Relaxed structures: Cs2LiSbBr6

In Cs2LiSbBr6, every Br atom was replaced by Cl or I. Each began in the structure of Cs2LiSbBr6, and the atoms and the lattice relaxed within its symmetry.

Cs2LiSbCl6 (P4/mmm), held on the lattice of Cs2LiSbBr6, relaxed in LDA (Quantum ESPRESSO):
{"group": "P4/mmm", "cell": {"a": 5.42, "c": 10.915}, "sites": [["Cl", "2e", 0, 0.5, 0.5], ["Cl", "2f", 0, 0.5, 0], ["Cl", "2g", 0, 0, 0.2652], ["Cs", "2h", 0.5, 0.5, 0.1933], ["Li", "1a", 0, 0, 0], ["Sb", "1b", 0, 0, 0.5]]}
